Relaxed structures: Zr2InC

In Zr2InC, every In atom was replaced by Al, Ag, Sn or Tl. Each began in the structure of Zr2InC, and the atoms and the lattice relaxed within its symmetry.

Zr2AgC (P63/mmc), relaxed in LDA (CP2K):
{"group": "P6_3/mmc", "cell": {"a": 3.234, "c": 14.442}, "sites": [["Ag", "2d", "1/3", "2/3", 0.75], ["C", "2a", 0, 0, 0], ["Zr", "4f", "1/3", "2/3", 0.0879]]}

Zr2TlC (P63/mmc), relaxed in r2SCAN (VASP):
{"group": "P6_3/mmc", "cell": {"a": 3.38, "c": 15.0}, "sites": [["C", "2a", 0, 0, 0], ["Tl", "2d", "1/3", "2/3", 0.75], ["Zr", "4f", "1/3", "2/3", 0.0819]]}

Zr2TlC (P63/mmc), relaxed in LDA (CP2K):
{"group": "P6_3/mmc", "cell": {"a": 3.323, "c": 14.763}, "sites": [["C", "2a", 0, 0, 0], ["Tl", "2d", "1/3", "2/3", 0.75], ["Zr", "4f", "1/3", "2/3", 0.0823]]}

Zr2AgC (P63/mmc), held on the lattice of Zr2InC, relaxed in r2SCAN (VASP):
{"group": "P6_3/mmc", "cell": {"a": 3.362, "c": 15.05}, "sites": [["Ag", "2d", "1/3", "2/3", 0.75], ["C", "2a", 0, 0, 0], ["Zr", "4f", "1/3", "2/3", 0.0846]]}

Zr2AgC (P63/mmc), held on the lattice of Zr2InC, relaxed in PBEsol (VASP):
{"group": "P6_3/mmc", "cell": {"a": 3.331, "c": 14.93}, "sites": [["Ag", "2d", "1/3", "2/3", 0.75], ["C", "2a", 0, 0, 0], ["Zr", "4f", "1/3", "2/3", 0.0849]]}

Zr2AgC (P63/mmc), held on the lattice of Zr2InC, relaxed in LDA (CP2K):
{"group": "P6_3/mmc", "cell": {"a": 3.306, "c": 14.781}, "sites": [["Ag", "2d", "1/3", "2/3", 0.75], ["C", "2a", 0, 0, 0], ["Zr", "4f", "1/3", "2/3", 0.0854]]}
